Relaxed structures: In2AlAsSb2

Hydrostatic pressure was applied to In2AlAsSb2. The atoms and the lattice relaxed at each pressure.

In2AlAsSb2 (Imm2), relaxed in LDA (GPAW):
{"group": "Imm2", "cell": {"a": 4.355, "b": 13.114, "c": 6.14}, "sites": [["Al", "2b", 0, 0.5, 0.9781], ["As", "2a", 0, 0, 0.2738], ["In", "4d", 0, 0.1569, 0.0117], ["Sb", "4d", 0, 0.3405, 0.2374]]}

In2AlAsSb2 (Imm2), relaxed in PBE (VASP):
{"group": "Imm2", "cell": {"a": 4.463, "b": 13.488, "c": 6.326}, "sites": [["Al", "2b", 0, 0.5, 0.0208], ["As", "2a", 0, 0, 0.7245], ["In", "4d", 0, 0.1563, 0.9882], ["Sb", "4d", 0, 0.3409, 0.7641]]}

In2AlAsSb2 (Imm2), relaxed in PBE+D4 (CP2K):
{"group": "Imm2", "cell": {"a": 4.417, "b": 13.345, "c": 6.252}, "sites": [["Al", "2b", 0, 0.5, 0.9789], ["As", "2a", 0, 0, 0.2776], ["In", "4d", 0, 0.1559, 0.0119], ["Sb", "4d", 0, 0.3411, 0.2349]]}

In2AlAsSb2 (Imm2), at 1.5 GPa, relaxed in r2SCAN (VASP):
{"group": "Imm2", "cell": {"a": 4.374, "b": 13.223, "c": 6.196}, "sites": [["Al", "2b", 0, 0.5, 0.9774], ["As", "2a", 0, 0, 0.2758], ["In", "4d", 0, 0.1564, 0.0125], ["Sb", "4d", 0, 0.3411, 0.2359]]}

In2AlAsSb2 (Imm2), at 1.5 GPa, relaxed in LDA (GPAW):
{"group": "Imm2", "cell": {"a": 4.319, "b": 13.007, "c": 6.084}, "sites": [["Al", "2b", 0, 0.5, 0.9774], ["As", "2a", 0, 0, 0.2748], ["In", "4d", 0, 0.1568, 0.012], ["Sb", "4d", 0, 0.3406, 0.2369]]}

In2AlAsSb2 (Imm2), at 1.5 GPa, relaxed in PBE (VASP):
{"group": "Imm2", "cell": {"a": 4.418, "b": 13.35, "c": 6.255}, "sites": [["Al", "2b", 0, 0.5, 0.9783], ["As", "2a", 0, 0, 0.2764], ["In", "4d", 0, 0.1563, 0.0122], ["Sb", "4d", 0, 0.341, 0.2355]]}

In2AlAsSb2 (Imm2), at 1.5 GPa, relaxed in PBE+D4 (CP2K):
{"group": "Imm2", "cell": {"a": 4.378, "b": 13.22, "c": 6.187}, "sites": [["Al", "2b", 0, 0.5, 0.9782], ["As", "2a", 0, 0, 0.2786], ["In", "4d", 0, 0.1558, 0.0121], ["Sb", "4d", 0, 0.3411, 0.2345]]}

In2AlAsSb2 (Imm2), at 3 GPa, relaxed in r2SCAN (VASP):
{"group": "Imm2", "cell": {"a": 4.34, "b": 13.122, "c": 6.144}, "sites": [["Al", "2b", 0, 0.5, 0.9767], ["As", "2a", 0, 0, 0.2765], ["In", "4d", 0, 0.1563, 0.0129], ["Sb", "4d", 0, 0.3411, 0.2355]]}

In2AlAsSb2 (Imm2), at 3 GPa, relaxed in LDA (GPAW):
{"group": "Imm2", "cell": {"a": 4.287, "b": 12.912, "c": 6.032}, "sites": [["Al", "2b", 0, 0.5, 0.0233], ["As", "2a", 0, 0, 0.7245], ["In", "4d", 0, 0.1567, 0.9877], ["Sb", "4d", 0, 0.3406, 0.7635]]}

In2AlAsSb2 (Imm2), at 3 GPa, relaxed in PBE (VASP):
{"group": "Imm2", "cell": {"a": 4.38, "b": 13.227, "c": 6.191}, "sites": [["Al", "2b", 0, 0.5, 0.9775], ["As", "2a", 0, 0, 0.2773], ["In", "4d", 0, 0.1562, 0.0124], ["Sb", "4d", 0, 0.3411, 0.2352]]}

In2AlAsSb2 (Imm2), at 3 GPa, relaxed in PBE+D4 (CP2K):
{"group": "Imm2", "cell": {"a": 4.343, "b": 13.115, "c": 6.131}, "sites": [["Al", "2b", 0, 0.5, 0.0225], ["As", "2a", 0, 0, 0.7205], ["In", "4d", 0, 0.1556, 0.9876], ["Sb", "4d", 0, 0.3412, 0.7659]]}

In2AlAsSb2 (Imm2), at 4.5 GPa, relaxed in r2SCAN (VASP):
{"group": "Imm2", "cell": {"a": 4.309, "b": 13.031, "c": 6.096}, "sites": [["Al", "2b", 0, 0.5, 0.9761], ["As", "2a", 0, 0, 0.2772], ["In", "4d", 0, 0.1562, 0.0132], ["Sb", "4d", 0, 0.3412, 0.2352]]}

In2AlAsSb2 (Imm2), at 4.5 GPa, relaxed in LDA (GPAW):
{"group": "Imm2", "cell": {"a": 4.259, "b": 12.828, "c": 5.985}, "sites": [["Al", "2b", 0, 0.5, 0.0239], ["As", "2a", 0, 0, 0.7236], ["In", "4d", 0, 0.1566, 0.9874], ["Sb", "4d", 0, 0.3407, 0.7638]]}

In2AlAsSb2 (Imm2), at 4.5 GPa, relaxed in PBE (VASP):
{"group": "Imm2", "cell": {"a": 4.345, "b": 13.124, "c": 6.137}, "sites": [["Al", "2b", 0, 0.5, 0.9768], ["As", "2a", 0, 0, 0.2781], ["In", "4d", 0, 0.1561, 0.0127], ["Sb", "4d", 0, 0.3411, 0.2348]]}

In2AlAsSb2 (Imm2), at 4.5 GPa, relaxed in PBE+D4 (CP2K):
{"group": "Imm2", "cell": {"a": 4.312, "b": 13.022, "c": 6.08}, "sites": [["Al", "2b", 0, 0.5, 0.9769], ["As", "2a", 0, 0, 0.2804], ["In", "4d", 0, 0.1555, 0.0127], ["Sb", "4d", 0, 0.3412, 0.2337]]}
